Crystal record: CaTlSn4 (Immm)

CaTlSn4 was derived from SrInSn4 (Immm) by replacing Sr by Ca, then replacing In by Tl.

Method
VASP relaxed the cell in r2SCAN, with PBE PAW potentials (Ca_sv, Sn_d, Tl_d), a 450 eV cutoff, Gaussian smearing of 0.1 eV. A copy was also relaxed with PBEsol (VASP) and the machine-learned potential PET-OMat-S.

Computing times, on virtual CPUs of a shared Intel Xeon server
Method | k-points | One run
r2SCAN (VASP) | 10×10×10 | not given
r2SCAN (GPAW) | 10×10×10 | 13 min on 8 CPUs
PBEsol (VASP) | 10×10×10 | not given
PET-OMat-S | n/a | under 1 s on 1 CPU
One run is the wall time to compute the 6-atom cell from scratch, at fixed geometry with those k-points, plus any analysis of its bands, orbitals and charges, which differs between methods.

The cell's proportions changed by 36% as it relaxed. The density of states is a broadened average over interpolated bands, and can be 20% or more from the value at the Fermi level itself.

Properties
Method | Formation energy (eV/atom) | Volume per atom (Å³) | Bulk modulus (GPa) | Density of states at E_F (states/eV per atom)
r2SCAN | −0.183 | 27.70 | n/a | 0.45
PBEsol | −0.281 | 26.70 | n/a | 0.49
PET-OMat-S | −0.246 | 28.88 | 38 | n/a

It has no band gap in r2SCAN.

Stability
At 0 K, PET-OMat-S finds no imaginary vibration in a supercell of 48 atoms.

Structure
The crystal is orthorhombic (Immm). Its primitive cell in extended XYZ format, in Å:
6
Lattice="-2.7159 3.2697 4.6783 2.7159 -3.2697 4.6783 2.7159 3.2697 -4.6783" pbc="T T T"
Ca 0 0 0
Tl 0 3.27 0
Sn 0 1.565 3.1
Sn 2.716 1.704 1.578
Sn 2.716 1.704 -1.578
Sn 0 1.565 6.256